Relaxed structures: Ag2Cu2Al

One point defect at a time was put into Ag2Cu2Al: Al-on-Cu antisite (site 2 of 4); Ag vacancy (next to 6 Ag and 6 Cu). The perfect cell has 40 atoms. Its lattice was held, and the atoms relaxed.

Ag2Cu2Al (P3m1), relaxed in PBEsol:
{"group": "P3m1", "cell": {"a": 2.786, "c": 21.401}, "sites": [["Ag", "1a", 0, 0, 0.0395], ["Ag", "1a", 0, 0, 0.2493], ["Ag", "1a", 0, 0, 0.6524], ["Ag", "1c", "2/3", "1/3", 0.3624], ["Al", "1a", 0, 0, 0.8458], ["Al", "1c", "2/3", "1/3", 0.1447], ["Cu", "1a", 0, 0, 0.4633], ["Cu", "1c", "2/3", "1/3", 0.5512], ["Cu", "1c", "2/3", "1/3", 0.7545], ["Cu", "1c", "2/3", "1/3", 0.9369]]}

A neutral Al-on-Cu antisite (site 2 of 4) in Ag2Cu2Al (P3m1), 40-atom cell, relaxed in r2SCAN:
{"group": "P3m1", "cell": {"a": 5.598, "c": 21.615}, "sites": [["Ag", "1a", 0, 0, 0.6375], ["Ag", "1c", "2/3", "1/3", 0.3454], ["Ag", "1c", "2/3", "1/3", 0.7513], ["Ag", "1c", "2/3", "1/3", 0.9596], ["Ag", "3d", 0.0002, 0.5001, 0.6383], ["Ag", "3d", 0.1666, 0.3332, 0.7513], ["Ag", "3d", 0.1667, 0.3334, 0.9603], ["Ag", "3d", 0.1679, 0.3359, 0.3499], ["Al", "1a", 0, 0, 0.2522], ["Al", "1a", 0, 0, 0.8556], ["Al", "1c", "2/3", "1/3", 0.1539], ["Al", "3d", 0.0005, 0.5002, 0.8555], ["Al", "3d", 0.1675, 0.335, 0.1505], ["Cu", "1a", 0, 0, 0.0618], ["Cu", "1a", 0, 0, 0.4505], ["Cu", "1c", "2/3", "1/3", 0.5378], ["Cu", "3d", 0.0082, 0.5041, 0.2435], ["Cu", "3d", 0.1682, 0.3365, 0.537], ["Cu", "3d", 0.5027, 0.0053, 0.0621], ["Cu", "3d", 0.5035, 0.0071, 0.4497]]}

A neutral Al-on-Cu antisite (site 2 of 4) in Ag2Cu2Al (P3m1), 40-atom cell, relaxed in PBEsol:
{"group": "P3m1", "cell": {"a": 5.571, "c": 21.401}, "sites": [["Ag", "1a", 0, 0, 0.638], ["Ag", "1c", "2/3", "1/3", 0.3455], ["Ag", "1c", "2/3", "1/3", 0.7511], ["Ag", "1c", "2/3", "1/3", 0.9587], ["Ag", "3d", 0.0003, 0.5001, 0.6387], ["Ag", "3d", 0.1666, 0.3331, 0.7511], ["Ag", "3d", 0.1667, 0.3334, 0.9595], ["Ag", "3d", 0.1681, 0.3361, 0.3503], ["Al", "1a", 0, 0, 0.2533], ["Al", "1a", 0, 0, 0.8551], ["Al", "1c", "2/3", "1/3", 0.1541], ["Al", "3d", 0.0005, 0.5002, 0.855], ["Al", "3d", 0.1675, 0.3349, 0.1503], ["Cu", "1a", 0, 0, 0.061], ["Cu", "1a", 0, 0, 0.4506], ["Cu", "1c", "2/3", "1/3", 0.5387], ["Cu", "3d", 0.0091, 0.5045, 0.2442], ["Cu", "3d", 0.1682, 0.3365, 0.5377], ["Cu", "3d", 0.5028, 0.0057, 0.0613], ["Cu", "3d", 0.5039, 0.0077, 0.4498]]}

A neutral Ag vacancy (next to 6 Ag and 6 Cu) in Ag2Cu2Al (P3m1), 40-atom cell, relaxed in r2SCAN:
{"group": "P3m1", "cell": {"a": 5.598, "c": 21.615}, "sites": [["Ag", "1a", 0, 0, 0.7498], ["Ag", "1a", 0, 0, 0.9616], ["Ag", "1b", "1/3", "2/3", 0.6352], ["Ag", "3d", 0.0001, 0.5, 0.7501], ["Ag", "3d", 0.3335, 0.1668, 0.6355], ["Ag", "3d", 0.5001, 0.0001, 0.9625], ["Ag", "3d", 0.5001, 0.0002, 0.3474], ["Al", "1a", 0, 0, 0.1569], ["Al", "1b", "1/3", "2/3", 0.8561], ["Al", "3d", 0.3336, 0.1668, 0.8557], ["Al", "3d", 0.5003, 0.0006, 0.1561], ["Cu", "1a", 0, 0, 0.5342], ["Cu", "1b", "1/3", "2/3", 0.0653], ["Cu", "1b", "1/3", "2/3", 0.2467], ["Cu", "1b", "1/3", "2/3", 0.4472], ["Cu", "3d", 0.326, 0.163, 0.4463], ["Cu", "3d", 0.3309, 0.1654, 0.0654], ["Cu", "3d", 0.3312, 0.1656, 0.2474], ["Cu", "3d", 0.5011, 0.0022, 0.5337]]}

A neutral Ag vacancy (next to 6 Ag and 6 Cu) in Ag2Cu2Al (P3m1), 40-atom cell, relaxed in PBEsol:
{"group": "P3m1", "cell": {"a": 5.571, "c": 21.401}, "sites": [["Ag", "1a", 0, 0, 0.7496], ["Ag", "1a", 0, 0, 0.9607], ["Ag", "1b", "1/3", "2/3", 0.6357], ["Ag", "3d", 0.0001, 0.5001, 0.7499], ["Ag", "3d", 0.3336, 0.1668, 0.6361], ["Ag", "3d", 0.5, 0.0001, 0.9616], ["Ag", "3d", 0.5001, 0.0002, 0.3478], ["Al", "1a", 0, 0, 0.1566], ["Al", "1b", "1/3", "2/3", 0.8555], ["Al", "3d", 0.3336, 0.1668, 0.8552], ["Al", "3d", 0.5004, 0.0008, 0.1561], ["Cu", "1a", 0, 0, 0.5352], ["Cu", "1b", "1/3", "2/3", 0.0646], ["Cu", "1b", "1/3", "2/3", 0.2472], ["Cu", "1b", "1/3", "2/3", 0.4474], ["Cu", "3d", 0.325, 0.1625, 0.4463], ["Cu", "3d", 0.3291, 0.1646, 0.2482], ["Cu", "3d", 0.3311, 0.1655, 0.0645], ["Cu", "3d", 0.5014, 0.0029, 0.5345]]}
